Cubic MgSeO from first principles

This crystal was built from MgO2 (Pa-3) by replacing 50% of the O by Se in an ordered pattern.

How was it computed?
The geometry is from r2SCAN (VASP, 520 eV cutoff) under symmetry constraints. Single-point runs followed with the hybrid HSE06 (VASP). Values from PBEsol (VASP) follow a separate relaxation.

Computing times, on virtual CPUs of a shared Intel Xeon server
Method | k-points | One run
r2SCAN (VASP) | 5×5×5 | 2 min on 1 CPU
PBEsol (VASP) | 5×5×5 | 76 s on 1 CPU
MS2 (VASP) | 5×5×5 | 3.6 min on 1 CPU
MGGAC (VASP) | 5×5×5 | 3.2 min on 1 CPU
PBE0-1/3 (VASP) | 3×3×3 | 3.7 min on 2 CPUs
HSE06 (VASP) | 3×3×3 | 4.2 min on 2 CPUs
One run is the wall time to compute the 12-atom cell from scratch, at fixed geometry with those k-points, plus any analysis of its bands, orbitals and charges, which differs between methods.

The thermal expansion is from quasi-harmonic theory to first order, for the perfect crystal. Against 74 measured crystals, r2SCAN's mean coefficient was typically 10% off, and one time in ten 30% or more. PBEsol's was no worse, at 9% and 21%. The phonons were computed in supercells, with k-meshes of their own. The learned potential's expansion is only a rough guide: typically 10% off PBEsol's, and at times a third or more.

Where are the atoms?
Cubic, P213 (No. 198), with a = 5.628 Å
Se 4a (0.400, 0.400, 0.400)
O 4a (0.094, 0.906, 0.406)
Mg 4a (0.055, 0.055, 0.055)

What is known of its stability?
At 0 K, r2SCAN finds no imaginary vibration at the zone centre.

What does the calculation predict?
Property | r2SCAN | HSE06 | PBEsol
Band gap (eV) | 1.76 | 2.52 | 1.30
Formation energy (eV/atom) | −1.441 | n/a | −1.347
Volume per atom (Å³) | 14.86 | n/a | 14.68
Mean linear thermal expansion coefficient at 300 K (10⁻⁶/K) | 12.8 | n/a | 12.6

In r2SCAN the gap is direct; the valence edge is mainly Se p; the conduction edge is mainly Se p and O p. PBE0-1/3 typically makes a semiconductor's gap 1.1 eV too wide. The hybrid PBE0-1/3 in the program VASP disagrees on the band gap, giving 3.89 eV.